Relaxed structures: Sc2Rh5GaB2

In Sc2Rh5GaB2, one B atom in 8 was replaced by C or Al. All runs used one cell of 40 atoms, in which the atoms and the lattice relaxed.

Sc2Rh5GaB2 (P4/mbm), relaxed in HSE06:
{"group": "P4/mbm", "cell": {"a": 9.248, "c": 3.039}, "sites": [["B", "4g", 0.125, 0.375, 0], ["Ga", "2a", 0, 0, 0], ["Rh", "2c", 0, 0.5, 0.5], ["Rh", "8j", 0.071, 0.2167, 0.5], ["Sc", "4g", 0.1746, 0.6746, 0]]}

C substituting for B in Sc2Rh5GaB2 (P4/mbm), 1 in 8, relaxed in r2SCAN:
{"group": "Amm2", "cell": {"a": 6.141, "b": 13.058, "c": 13.056}, "sites": [["B", "2a", 0, 0, 0.1254], ["B", "2b", 0.5, 0, 0.1221], ["B", "2b", 0.5, 0, 0.876], ["B", "4d", 0, 0.1242, 0.5001], ["B", "4e", 0.5, 0.1247, 0.4999], ["C", "2a", 0, 0, 0.8742], ["Ga", "4d", 0, 0.2494, 0.2497], ["Ga", "4e", 0.5, 0.2489, 0.7506], ["Rh", "4c", 0.2449, 0, 0.9989], ["Rh", "4c", 0.2506, 0, 0.4997], ["Rh", "8f", 0.2468, 0.1047, 0.8232], ["Rh", "8f", 0.25, 0.1778, 0.3939], ["Rh", "8f", 0.2504, 0.1771, 0.6066], ["Rh", "8f", 0.2506, 0.1063, 0.1771], ["Sc", "2a", 0, 0, 0.3254], ["Sc", "2a", 0, 0, 0.674], ["Sc", "2b", 0.5, 0, 0.3244], ["Sc", "2b", 0.5, 0, 0.6744], ["Sc", "4d", 0, 0.176, 0.0014], ["Sc", "4e", 0.5, 0.174, 0.0002]]}

C substituting for B in Sc2Rh5GaB2 (P4/mbm), 1 in 8, relaxed in PBEsol:
{"group": "Amm2", "cell": {"a": 6.108, "b": 12.987, "c": 12.985}, "sites": [["B", "2a", 0, 0, 0.1256], ["B", "2b", 0.5, 0, 0.1218], ["B", "2b", 0.5, 0, 0.8764], ["B", "4d", 0, 0.124, 0.5001], ["B", "4e", 0.5, 0.1246, 0.4999], ["C", "2a", 0, 0, 0.8746], ["Ga", "4d", 0, 0.2493, 0.2497], ["Ga", "4e", 0.5, 0.2488, 0.7506], ["Rh", "4c", 0.2438, 0, 0.9989], ["Rh", "4c", 0.2507, 0, 0.4997], ["Rh", "8f", 0.246, 0.1049, 0.8232], ["Rh", "8f", 0.25, 0.1778, 0.3936], ["Rh", "8f", 0.2505, 0.1771, 0.6068], ["Rh", "8f", 0.2508, 0.1066, 0.1771], ["Sc", "2a", 0, 0, 0.3254], ["Sc", "2a", 0, 0, 0.674], ["Sc", "2b", 0.5, 0, 0.3244], ["Sc", "2b", 0.5, 0, 0.6747], ["Sc", "4d", 0, 0.1762, 0.0014], ["Sc", "4e", 0.5, 0.1739, 0]]}

C substituting for B in Sc2Rh5GaB2 (P4/mbm), 1 in 8, relaxed in HSE06:
{"group": "Amm2", "cell": {"a": 6.095, "b": 13.042, "c": 13.047}, "sites": [["B", "2a", 0, 0, 0.1253], ["B", "2b", 0.5, 0, 0.122], ["B", "2b", 0.5, 0, 0.8762], ["B", "4d", 0, 0.1244, 0.5], ["B", "4e", 0.5, 0.1249, 0.4999], ["C", "2a", 0, 0, 0.8746], ["Ga", "4d", 0, 0.2494, 0.2497], ["Ga", "4e", 0.5, 0.2489, 0.7505], ["Rh", "4c", 0.2447, 0, 0.9987], ["Rh", "4c", 0.2506, 0, 0.4996], ["Rh", "8f", 0.2465, 0.1044, 0.8235], ["Rh", "8f", 0.25, 0.1777, 0.3941], ["Rh", "8f", 0.2503, 0.1768, 0.6064], ["Rh", "8f", 0.2505, 0.1062, 0.1769], ["Sc", "2a", 0, 0, 0.3251], ["Sc", "2a", 0, 0, 0.6744], ["Sc", "2b", 0.5, 0, 0.3241], ["Sc", "2b", 0.5, 0, 0.6746], ["Sc", "4d", 0, 0.176, 0.0013], ["Sc", "4e", 0.5, 0.1741, 0.0004]]}

Al substituting for B in Sc2Rh5GaB2 (P4/mbm), 1 in 8, relaxed in r2SCAN:
{"group": "Amm2", "cell": {"a": 6.198, "b": 13.145, "c": 13.144}, "sites": [["Al", "2a", 0, 0, 0.8764], ["B", "2a", 0, 0, 0.1226], ["B", "2b", 0.5, 0, 0.1307], ["B", "2b", 0.5, 0, 0.8749], ["B", "4d", 0, 0.1246, 0.4987], ["B", "4e", 0.5, 0.1241, 0.4995], ["Ga", "4d", 0, 0.2498, 0.7501], ["Ga", "4e", 0.5, 0.2447, 0.2473], ["Rh", "4c", 0.2505, 0, 0.4999], ["Rh", "4c", 0.2688, 0, 0.0044], ["Rh", "8f", 0.2482, 0.1055, 0.1787], ["Rh", "8f", 0.2493, 0.1763, 0.3939], ["Rh", "8f", 0.2501, 0.1773, 0.6055], ["Rh", "8f", 0.2675, 0.1126, 0.8195], ["Sc", "2a", 0, 0, 0.3253], ["Sc", "2a", 0, 0, 0.6669], ["Sc", "2b", 0.5, 0, 0.3274], ["Sc", "2b", 0.5, 0, 0.6732], ["Sc", "4d", 0, 0.1772, 0.0061], ["Sc", "4e", 0.5, 0.1777, 0.0003]]}

Al substituting for B in Sc2Rh5GaB2 (P4/mbm), 1 in 8, relaxed in PBEsol:
{"group": "Amm2", "cell": {"a": 6.176, "b": 13.067, "c": 13.064}, "sites": [["Al", "2a", 0, 0, 0.8764], ["B", "2a", 0, 0, 0.1215], ["B", "2b", 0.5, 0, 0.1308], ["B", "2b", 0.5, 0, 0.8749], ["B", "4d", 0, 0.1243, 0.4988], ["B", "4e", 0.5, 0.1238, 0.4995], ["Ga", "4d", 0, 0.2495, 0.7502], ["Ga", "4e", 0.5, 0.2442, 0.247], ["Rh", "4c", 0.2504, 0, 0.4999], ["Rh", "4c", 0.2699, 0, 0.0044], ["Rh", "8f", 0.2475, 0.1057, 0.1787], ["Rh", "8f", 0.2493, 0.1763, 0.3937], ["Rh", "8f", 0.2499, 0.1772, 0.6057], ["Rh", "8f", 0.2685, 0.113, 0.8196], ["Sc", "2a", 0, 0, 0.3252], ["Sc", "2a", 0, 0, 0.6672], ["Sc", "2b", 0.5, 0, 0.3273], ["Sc", "2b", 0.5, 0, 0.673], ["Sc", "4d", 0, 0.1771, 0.0056], ["Sc", "4e", 0.5, 0.178, 0.0009]]}

Al substituting for B in Sc2Rh5GaB2 (P4/mbm), 1 in 8, relaxed in HSE06:
{"group": "Amm2", "cell": {"a": 6.141, "b": 13.149, "c": 13.147}, "sites": [["Al", "2a", 0, 0, 0.8761], ["B", "2a", 0, 0, 0.1235], ["B", "2b", 0.5, 0, 0.1303], ["B", "2b", 0.5, 0, 0.8746], ["B", "4d", 0, 0.1248, 0.4987], ["B", "4e", 0.5, 0.1244, 0.4995], ["Ga", "4d", 0, 0.25, 0.2501], ["Ga", "4e", 0.5, 0.2449, 0.2475], ["Rh", "4c", 0.2507, 0, 0.4999], ["Rh", "4c", 0.2672, 0, 0.0044], ["Rh", "8f", 0.2487, 0.1053, 0.1785], ["Rh", "8f", 0.2494, 0.176, 0.394], ["Rh", "8f", 0.2503, 0.1772, 0.6053], ["Rh", "8f", 0.2665, 0.1125, 0.8196], ["Sc", "2a", 0, 0, 0.3255], ["Sc", "2a", 0, 0, 0.6665], ["Sc", "2b", 0.5, 0, 0.3273], ["Sc", "2b", 0.5, 0, 0.6733], ["Sc", "4d", 0, 0.1776, 0.0064], ["Sc", "4e", 0.5, 0.1776, 0.9998]]}
